Relaxed structures from a DFT study of interstitial Na in SiC (F-43m)

They can include metastable forms, forms that only their symmetry keeps from distorting, and reference structures, such as a clean host or a free molecule. Many lattices were held, and may come from another functional.

A supercell with the defect (32 C, 1 Na and 32 Si atoms, charge +1), relaxed in r2SCAN:
65
Lattice="0 8.7081 0 -8.7081 0 0 0 0 8.7081" pbc="T T T"
Na -6.531 0 -0.001
Si -4.215 0 0
Si -0.139 0 0
Si -2.177 2.201 0
Si -6.531 2.316 0
Si -4.33 4.354 0
Si -0.024 4.354 0
Si -6.531 6.392 0
Si -2.177 6.507 0
C -7.676 1.145 1.145
C -3.235 1.105 1.105
C -5.426 3.296 1.105
C -1.098 3.275 1.092
C -7.636 5.412 1.105
C -3.257 5.434 1.092
C -5.386 7.563 1.145
C -1.119 7.603 1.105
Si -2.177 0 2.201
Si -4.348 2.183 2.183
Si -0.031 2.208 2.208
Si -6.531 4.354 2.201
Si -2.177 4.354 2.18
Si -4.323 6.5 2.208
Si -0.006 6.525 2.183
Si -6.531 0 2.315
C -5.426 1.105 3.296
C -1.098 1.092 3.274
C -7.623 3.275 3.274
C -3.264 3.267 3.267
C -5.439 5.434 3.274
C -1.09 5.441 3.267
C -7.636 7.603 3.296
C -3.257 7.616 3.274
Si -4.33 0 4.354
Si -0.024 0 4.354
Si -6.531 2.201 4.354
Si -2.177 2.181 4.354
Si -4.351 4.354 4.354
Si -0.004 4.354 4.354
Si -6.531 6.507 4.354
Si -2.177 6.528 4.354
C -7.636 1.105 5.412
C -3.257 1.092 5.433
C -5.439 3.275 5.433
C -1.09 3.267 5.441
C -7.623 5.434 5.433
C -3.264 5.441 5.441
C -5.426 7.603 5.412
C -1.098 7.616 5.433
Si -6.531 0 6.392
Si -2.177 0 6.507
Si -4.323 2.208 6.5
Si -0.006 2.183 6.525
Si -6.531 4.354 6.507
Si -2.177 4.354 6.527
Si -4.348 6.525 6.525
Si -0.031 6.5 6.5
C -5.386 1.145 7.563
C -1.119 1.105 7.603
C -7.636 3.296 7.603
C -3.257 3.275 7.616
C -5.426 5.412 7.603
C -1.098 5.434 7.616
C -7.676 7.563 7.563
C -3.235 7.603 7.603

A supercell with the defect (108 C, 1 Na and 108 Si atoms, charge +1), relaxed in r2SCAN:
217
Lattice="0 13.0622 0 -13.0622 0 0 0 0 13.0622" pbc="T T T"
Na -10.885 0 -0.001
Si -8.562 0 0
Si -4.354 0 0
Si -0.146 0 0
Si -2.198 2.195 0.003
Si -10.885 2.323 0
Si -4.354 4.363 0
Si -0.018 4.375 0.003
Si -10.885 6.531 0
Si -6.522 6.531 0
Si -2.186 6.531 0
Si -8.69 8.687 0.003
Si -4.354 8.699 0
Si -10.885 10.739 0
Si -6.51 10.867 0.003
C -12.033 1.147 1.148
C -7.582 1.106 1.106
C -3.27 1.091 1.091
C -9.779 3.303 1.106
C -5.435 3.274 1.091
C -1.104 3.281 1.091
C -11.976 5.447 1.091
C -7.611 5.45 1.091
C -3.27 5.447 1.091
C -9.794 7.615 1.091
C -5.438 7.615 1.091
C -1.098 7.612 1.092
C -11.992 9.759 1.107
C -7.604 9.781 1.091
C -3.273 9.787 1.092
C -9.738 11.914 1.148
C -5.439 11.971 1.091
C -1.126 11.955 1.107
Si -2.198 0.003 2.195
Si -8.7 2.185 2.185
Si -4.354 2.183 2.183
Si -0.037 2.215 2.214
Si -10.888 4.375 2.195
Si -6.526 4.359 2.18
Si -2.188 4.365 2.182
Si -8.702 6.531 2.183
Si -4.354 6.531 2.18
Si -0.006 6.531 2.183
Si -10.882 8.687 2.195
Si -6.52 8.697 2.182
Si -2.182 8.703 2.18
Si -8.671 10.848 2.214
Si -4.354 10.879 2.183
Si -0.008 10.877 2.185
Si -6.51 13.059 2.195
Si -10.885 0 2.323
C -9.779 1.106 3.303
C -5.435 1.091 3.275
C -1.104 1.091 3.281
C -11.976 3.281 3.281
C -7.616 3.269 3.269
C -3.268 3.269 3.27
C -9.794 5.45 3.275
C -5.441 5.444 3.269
C -1.093 5.445 3.27
C -11.977 7.612 3.275
C -7.616 7.617 3.27
C -3.267 7.618 3.269
C -9.794 9.781 3.281
C -5.44 9.792 3.27
C -1.092 9.793 3.269
C -11.992 11.955 3.303
C -7.604 11.971 3.281
C -3.273 11.971 3.275
Si -4.354 0 4.363
Si -0.018 0.003 4.375
Si -10.888 2.195 4.375
Si -6.526 2.18 4.359
Si -2.188 2.182 4.365
Si -8.705 4.359 4.359
Si -4.355 4.357 4.357
Si -0.005 4.365 4.365
Si -10.885 6.531 4.363
Si -6.528 6.53 4.357
Si -2.18 6.532 4.357
Si -8.703 8.697 4.365
Si -4.353 8.705 4.357
Si -0.003 8.703 4.359
Si -10.882 10.867 4.375
Si -6.52 10.88 4.365
Si -2.182 10.882 4.359
Si -8.69 13.059 4.375
C -11.976 1.091 5.447
C -7.611 1.091 5.45
C -3.27 1.09 5.447
C -9.794 3.274 5.45
C -5.441 3.268 5.444
C -1.093 3.269 5.445
C -11.976 5.447 5.447
C -7.617 5.444 5.444
C -3.267 5.444 5.444
C -9.795 7.615 5.447
C -5.441 7.618 5.444
C -1.092 7.618 5.444
C -7.616 9.793 5.445
C -3.267 9.793 5.444
C -9.794 11.971 5.447
C -5.438 11.972 5.447
C -11.977 9.788 5.45
C -1.097 11.971 5.45
Si -10.885 0 6.531
Si -6.522 0 6.531
Si -2.186 0 6.531
Si -8.702 2.183 6.531
Si -4.354 2.18 6.531
Si -0.005 2.183 6.531
Si -10.885 4.363 6.531
Si -6.528 4.357 6.53
Si -2.18 4.357 6.532
Si -8.705 6.531 6.531
Si -4.354 6.531 6.531
Si -0.003 6.531 6.531
Si -10.885 8.699 6.531
Si -6.528 8.705 6.532
Si -2.18 8.705 6.53
Si -8.702 10.88 6.531
Si -4.354 10.882 6.531
Si -0.006 10.879 6.531
C -9.794 1.091 7.616
C -5.438 1.09 7.615
C -1.097 1.091 7.613
C -11.976 3.274 7.612
C -7.616 3.269 7.617
C -3.267 3.268 7.618
C -9.795 5.447 7.615
C -5.441 5.444 7.619
C -1.092 5.444 7.618
C -11.976 7.615 7.615
C -7.617 7.618 7.618
C -3.267 7.618 7.619
C -9.794 9.788 7.613
C -5.441 9.793 7.618
C -1.093 9.792 7.618
C -11.976 11.971 7.616
C -7.611 11.971 7.612
C -3.27 11.972 7.615
Si -8.69 0.003 8.687
Si -4.354 0 8.699
Si -10.882 2.195 8.687
Si -6.52 2.182 8.697
Si -2.182 2.18 8.703
Si -8.703 4.365 8.697
Si -4.353 4.357 8.705
Si -0.003 4.359 8.703
Si -10.885 6.531 8.699
Si -6.528 6.532 8.705
Si -2.18 6.53 8.705
Si -8.705 8.703 8.703
Si -4.355 8.705 8.705
Si -0.005 8.697 8.697
Si -10.888 10.867 8.687
Si -6.526 10.882 8.703
Si -2.188 10.88 8.697
Si -0.018 13.059 8.687
C -11.992 1.106 9.759
C -7.604 1.091 9.781
C -3.273 1.091 9.788
C -9.794 3.281 9.781
C -5.44 3.269 9.793
C -1.092 3.269 9.793
C -11.976 5.45 9.788
C -7.616 5.445 9.793
C -3.267 5.444 9.794
C -9.794 7.612 9.788
C -5.441 7.618 9.794
C -1.093 7.617 9.793
C -11.976 9.781 9.781
C -7.616 9.793 9.793
C -3.268 9.792 9.793
C -9.779 11.956 9.759
C -5.435 11.971 9.788
C -1.104 11.971 9.781
Si -10.885 0 10.739
Si -8.67 2.215 10.847
Si -0.037 10.848 10.847
Si -6.51 0.003 10.867
Si -4.354 2.183 10.879
Si -0.008 2.185 10.877
Si -10.882 4.375 10.867
Si -6.52 4.365 10.88
Si -2.182 4.359 10.882
Si -8.702 6.531 10.879
Si -4.354 6.531 10.882
Si -0.005 6.531 10.879
Si -10.888 8.687 10.867
Si -6.526 8.703 10.882
Si -2.188 8.697 10.88
Si -8.7 10.877 10.877
Si -4.354 10.88 10.879
Si -2.198 13.059 10.867
C -9.737 1.148 11.914
C -12.033 11.914 11.915
C -5.438 1.091 11.971
C -1.126 1.106 11.956
C -11.991 3.303 11.956
C -7.604 3.281 11.971
C -3.273 3.274 11.971
C -9.794 5.447 11.971
C -5.438 5.447 11.972
C -1.097 5.45 11.971
C -11.976 7.615 11.971
C -7.611 7.612 11.971
C -3.27 7.615 11.972
C -9.779 9.759 11.956
C -5.435 9.788 11.971
C -1.104 9.781 11.972
C -7.582 11.956 11.956
C -3.27 11.971 11.971
Si -6.51 2.195 13.059
Si -8.69 4.375 13.059
Si -0.018 8.687 13.059
Si -2.198 10.867 13.059

A supercell with the defect (32 C, 1 Na and 32 Si atoms, charge +1), relaxed in HSE06 with r2SCAN's correction to the forces for the k-mesh:
65
Lattice="0 8.6873 0 -8.6873 0 0 0 0 8.6873" pbc="T T T"
Na -6.515 -0.001 0
Si -4.205 0.001 -0.001
Si -2.171 2.196 -0.001
Si -4.319 4.344 -0.001
Si -0.023 4.344 -0.001
Si -2.171 6.492 -0.001
C -7.659 1.141 1.143
C -3.228 1.102 1.104
C -5.413 3.287 1.104
C -1.095 3.266 1.09
C -7.619 5.398 1.104
C -3.249 5.419 1.09
C -5.374 7.544 1.144
C -1.117 7.584 1.104
Si -2.171 0.001 2.195
Si -4.336 2.179 2.177
Si -0.03 2.204 2.203
Si -6.514 4.344 2.195
Si -2.171 4.344 2.175
Si -4.311 6.484 2.203
Si -0.005 6.51 2.177
Si -6.514 0.001 2.309
C -5.413 1.102 3.289
C -1.095 1.088 3.268
C -7.605 3.266 3.268
C -3.257 3.258 3.261
C -5.427 5.419 3.268
C -1.088 5.427 3.26
C -7.619 7.583 3.289
C -3.249 7.597 3.268
Si -4.319 0.001 4.343
Si -0.023 0.001 4.343
Si -6.514 2.196 4.343
Si -2.171 2.176 4.343
Si -4.339 4.344 4.343
Si -0.003 4.344 4.343
Si -6.514 6.492 4.343
Si -2.171 6.513 4.343
C -7.619 1.102 5.4
C -3.25 1.088 5.422
C -5.427 3.265 5.422
C -1.088 3.258 5.429
C -7.605 5.42 5.422
C -3.257 5.427 5.429
C -5.413 7.583 5.4
C -1.095 7.597 5.422
Si -6.514 0.001 6.377
Si -2.171 0.001 6.491
Si -4.311 2.204 6.483
Si -0.005 2.179 6.508
Si -6.514 4.344 6.491
Si -2.171 4.344 6.511
Si -4.336 6.51 6.509
Si -0.031 6.484 6.483
C -5.374 1.141 7.546
C -7.659 7.544 7.546
C -1.117 1.102 7.586
C -7.619 3.287 7.586
C -3.25 3.265 7.599
C -5.413 5.398 7.586
C -1.096 5.42 7.599
C -3.228 7.583 7.586
Si -0.136 0.001 8.686
Si -6.514 2.31 8.686
Si -6.514 6.378 8.686

A supercell with the defect (32 C, 1 Na and 32 Si atoms, charge +1), relaxed in PBEsol with r2SCAN's correction to the forces for the k-mesh:
65
Lattice="0 8.7165 0 -8.7165 0 0 0 0 8.7165" pbc="T T T"
Na -6.537 -0.001 0
Si -4.217 0.001 -0.001
Si -0.138 0.001 -0.001
Si -0.023 4.359 -0.001
Si -6.536 6.398 -0.001
C -7.685 1.145 1.148
C -3.238 1.106 1.108
C -5.431 3.299 1.108
C -1.099 3.277 1.094
C -7.646 5.415 1.109
C -3.26 5.437 1.094
C -5.391 7.568 1.148
C -1.122 7.608 1.109
Si -2.178 0.001 2.203
Si -4.351 2.186 2.184
Si -0.031 2.212 2.21
Si -6.536 4.359 2.203
Si -2.178 4.359 2.182
Si -4.325 6.506 2.211
Si -0.005 6.532 2.185
Si -6.536 0 2.318
C -5.431 1.106 3.301
C -1.099 1.092 3.279
C -7.631 3.277 3.279
C -3.268 3.269 3.271
C -5.445 5.437 3.279
C -1.092 5.445 3.272
C -7.646 7.608 3.301
C -3.26 7.622 3.279
Si -4.333 0.001 4.357
Si -0.023 0.001 4.357
Si -6.536 2.204 4.357
Si -2.178 2.184 4.357
Si -4.353 4.359 4.357
Si -0.003 4.359 4.357
Si -6.536 6.514 4.357
Si -2.178 6.534 4.357
C -7.645 1.106 5.417
C -3.26 1.092 5.44
C -5.445 3.277 5.44
C -1.092 3.269 5.447
C -7.631 5.437 5.44
C -3.268 5.445 5.447
C -5.431 7.608 5.417
C -1.099 7.622 5.44
Si -6.536 0.001 6.397
Si -2.178 0.001 6.512
Si -4.325 2.212 6.504
Si -0.005 2.186 6.53
Si -6.536 4.359 6.512
Si -2.178 4.359 6.533
Si -4.351 6.532 6.53
Si -0.031 6.506 6.504
C -5.391 1.146 7.571
C -1.122 1.106 7.61
C -7.645 3.299 7.61
C -3.26 3.277 7.625
C -5.431 5.415 7.61
C -1.099 5.438 7.625
C -7.685 7.569 7.571
C -3.238 7.608 7.61
Si -2.178 2.204 8.716
Si -6.536 2.319 8.716
Si -4.333 4.359 8.716
Si -2.178 6.514 8.716
